Relaxed structures: NiAu

Hydrostatic pressure was applied to NiAu. The atoms and the lattice relaxed at each pressure.

NiAu (P4/nmm), spin-polarized, relaxed in PBEsol (doubtful: two programs disagree under PBEsol):
{"group": "P4/nmm", "origin": 2, "cell": {"a": 2.836, "c": 6.827}, "sites": [["Au", "2c", 0.25, 0.25, 0.345], ["Ni", "2c", 0.25, 0.25, 0.9069]]}

NiAu (P4/nmm), spin-polarized, relaxed in r2SCAN+rVV10:
{"group": "P4/nmm", "origin": 2, "cell": {"a": 2.827, "c": 6.944}, "sites": [["Au", "2c", 0.25, 0.25, 0.3444], ["Ni", "2c", 0.25, 0.25, 0.9068]]}

NiAu (P4/nmm), at 2 GPa, spin-polarized, relaxed in r2SCAN:
{"group": "P4/nmm", "origin": 2, "cell": {"a": 2.831, "c": 6.954}, "sites": [["Au", "2c", 0.25, 0.25, 0.344], ["Ni", "2c", 0.25, 0.25, 0.907]]}

NiAu (P4/nmm), at 2 GPa, spin-polarized, relaxed in PBEsol:
{"group": "P4/nmm", "origin": 2, "cell": {"a": 2.832, "c": 6.775}, "sites": [["Au", "2c", 0.25, 0.25, 0.3451], ["Ni", "2c", 0.25, 0.25, 0.9069]]}

NiAu (P4/nmm), at 2 GPa, spin-polarized, relaxed in r2SCAN+rVV10:
{"group": "P4/nmm", "origin": 2, "cell": {"a": 2.83, "c": 6.855}, "sites": [["Au", "2c", 0.25, 0.25, 0.3444], ["Ni", "2c", 0.25, 0.25, 0.907]]}

NiAu (P4/nmm), at 4 GPa, spin-polarized, relaxed in r2SCAN:
{"group": "P4/nmm", "origin": 2, "cell": {"a": 2.845, "c": 6.799}, "sites": [["Au", "2c", 0.25, 0.25, 0.3437], ["Ni", "2c", 0.25, 0.25, 0.9076]]}

NiAu (P4/nmm), at 4 GPa, spin-polarized, relaxed in PBEsol:
{"group": "P4/nmm", "origin": 2, "cell": {"a": 2.833, "c": 6.705}, "sites": [["Au", "2c", 0.25, 0.25, 0.345], ["Ni", "2c", 0.25, 0.25, 0.9071]]}

NiAu (P4/nmm), at 4 GPa, spin-polarized, relaxed in r2SCAN+rVV10:
{"group": "P4/nmm", "origin": 2, "cell": {"a": 2.834, "c": 6.762}, "sites": [["Au", "2c", 0.25, 0.25, 0.3443], ["Ni", "2c", 0.25, 0.25, 0.9073]]}

NiAu (P4/nmm), at 6 GPa, spin-polarized, relaxed in r2SCAN:
{"group": "P4/nmm", "origin": 2, "cell": {"a": 2.841, "c": 6.75}, "sites": [["Au", "2c", 0.25, 0.25, 0.3439], ["Ni", "2c", 0.25, 0.25, 0.9076]]}

NiAu (P4/nmm), at 6 GPa, spin-polarized, relaxed in PBEsol:
{"group": "P4/nmm", "origin": 2, "cell": {"a": 2.836, "c": 6.624}, "sites": [["Au", "2c", 0.25, 0.25, 0.3449], ["Ni", "2c", 0.25, 0.25, 0.9073]]}

NiAu (P4/nmm), at 6 GPa, spin-polarized, relaxed in r2SCAN+rVV10:
{"group": "P4/nmm", "origin": 2, "cell": {"a": 2.829, "c": 6.719}, "sites": [["Au", "2c", 0.25, 0.25, 0.3444], ["Ni", "2c", 0.25, 0.25, 0.9073]]}

NiAu (P4/nmm), at 8 GPa, spin-polarized, relaxed in r2SCAN (doubtful: two programs disagree under PBEsol):
{"group": "P4/nmm", "origin": 2, "cell": {"a": 2.834, "c": 6.716}, "sites": [["Au", "2c", 0.25, 0.25, 0.344], ["Ni", "2c", 0.25, 0.25, 0.9076]]}

NiAu (P4/nmm), at 8 GPa, spin-polarized, relaxed in PBEsol (doubtful: two programs disagree under PBEsol):
{"group": "P4/nmm", "origin": 2, "cell": {"a": 2.833, "c": 6.579}, "sites": [["Au", "2c", 0.25, 0.25, 0.345], ["Ni", "2c", 0.25, 0.25, 0.9073]]}

NiAu (P4/nmm), at 8 GPa, spin-polarized, relaxed in r2SCAN+rVV10:
{"group": "P4/nmm", "origin": 2, "cell": {"a": 2.823, "c": 6.685}, "sites": [["Au", "2c", 0.25, 0.25, 0.3445], ["Ni", "2c", 0.25, 0.25, 0.9073]]}

NiAu (P4/nmm), at 8 GPa, spin-polarized, relaxed in HSEsol (doubtful: the cells may be in different spin or electronic states, so their differences needn't come from the stated change):
{"group": "P4/nmm", "origin": 2, "cell": {"a": 2.788, "c": 6.952}, "sites": [["Au", "2c", 0.25, 0.25, 0.3489], ["Ni", "2c", 0.25, 0.25, 0.8993]]}
